Relaxed structures: BaSr2In3

The outermost plane of In on both faces of a (101) film of BaSr2In3 was replaced by Al, Ga or Tl. The film has 12 atoms in its cell. They relaxed, at the in-plane lattice that an earlier step gave it.

A (101) film of BaSr2In3, about 8 Å thick ({310} on the underlying cubic axes), relaxed in PBEsol:
12
Lattice="12.8776 0 0 0 4.0524 0 0 0 19.4756" pbc="T T F"
Sr 7.496 0 6.71
In 1.896 2.026 6.775
Ba 11.785 0 7.597
In 4.826 2.026 7.713
In 9.176 2.026 9.058
Sr 2.574 0 9.33
Sr 6.381 0 10.145
In 12.657 2.026 10.417
In 4.129 2.026 11.763
Ba 10.048 0 11.878
In 7.059 2.026 12.701
Sr 1.46 0 12.766

A (101) film of BaSr2In3, about 8 Å thick ({310} on the underlying cubic axes), with Al for the outermost In, relaxed in PBEsol:
12
Lattice="12.8776 0 0 0 4.0524 0 0 0 19.0543" pbc="T T F"
Sr 7.504 0 6.483
Al 1.967 2.026 6.699
Ba 11.887 0 7.367
In 4.774 2.026 7.462
In 9.223 2.026 8.808
Sr 2.572 0 9.157
Sr 6.384 0 9.898
In 12.611 2.026 10.246
In 4.181 2.026 11.593
Ba 9.947 0 11.687
Al 6.989 2.026 12.355
Sr 1.451 0 12.571

A (101) film of BaSr2In3, about 8 Å thick ({310} on the underlying cubic axes), with Ga for the outermost In, relaxed in PBEsol:
12
Lattice="12.8776 0 0 0 4.0524 0 0 0 19.0543" pbc="T T F"
Sr 7.486 0 6.465
Ga 1.865 2.026 6.837
Ba 11.884 0 7.387
In 4.74 2.026 7.453
In 9.199 2.026 8.797
Sr 2.583 0 9.167
Sr 6.372 0 9.887
In 12.634 2.026 10.257
In 4.216 2.026 11.601
Ba 9.949 0 11.667
Ga 7.091 2.026 12.217
Sr 1.47 0 12.589

A (101) film of BaSr2In3, about 8 Å thick ({310} on the underlying cubic axes), with Tl for the outermost In, relaxed in PBEsol:
12
Lattice="12.8776 0 0 0 4.0524 0 0 0 19.0543" pbc="T T F"
Sr 7.485 0 6.504
Tl 1.827 2.026 6.555
Ba 11.735 0 7.414
In 4.841 2.026 7.525
In 9.139 2.026 8.866
Sr 2.58 0 9.1
Sr 6.376 0 9.954
In 12.694 2.026 10.189
In 4.115 2.026 11.529
Ba 10.099 0 11.64
Sr 1.47 0 12.55
Tl 7.129 2.026 12.499
